Relaxed structures: Cd2ZnTe3

In Cd2ZnTe3, one Zn atom in 5 was replaced by Mn or Cu. All runs used one cell of 30 atoms, in which the atoms and the lattice relaxed.

Mn substituting for Zn in Cd2ZnTe3 (I-4m2), 1 in 5, spin-polarized, relaxed in PBEsol (VASP):
{"group": "I-4", "cell": {"a": 10.04, "c": 19.16}, "sites": [["Cd", "4e", 0, 0, 0.3373], ["Cd", "8g", 0.0998, 0.3002, 0.1626], ["Cd", "8g", 0.1014, 0.3006, 0.8372], ["Mn", "2a", 0, 0, 0], ["Te", "2c", 0, 0.5, 0.25], ["Te", "4f", 0, 0.5, 0.575], ["Te", "8g", 0.0992, 0.8005, 0.7506], ["Te", "8g", 0.1016, 0.8009, 0.4251], ["Te", "8g", 0.1017, 0.7968, 0.0748], ["Zn", "8g", 0.097, 0.2995, 0.4999]]}

Cu substituting for Zn in Cd2ZnTe3 (I-4m2), 1 in 5, spin-polarized, relaxed in PBEsol (VASP):
{"group": "I-4", "cell": {"a": 9.986, "c": 19.09}, "sites": [["Cd", "4e", 0, 0, 0.3369], ["Cd", "8g", 0.0965, 0.2989, 0.1613], ["Cd", "8g", 0.1023, 0.2978, 0.8386], ["Cu", "2a", 0, 0, 0], ["Te", "2c", 0, 0.5, 0.25], ["Te", "4f", 0, 0.5, 0.5748], ["Te", "8g", 0.0976, 0.8053, 0.0719], ["Te", "8g", 0.1001, 0.7998, 0.7506], ["Te", "8g", 0.1005, 0.7999, 0.4252], ["Zn", "8g", 0.1016, 0.3011, 0.4985]]}
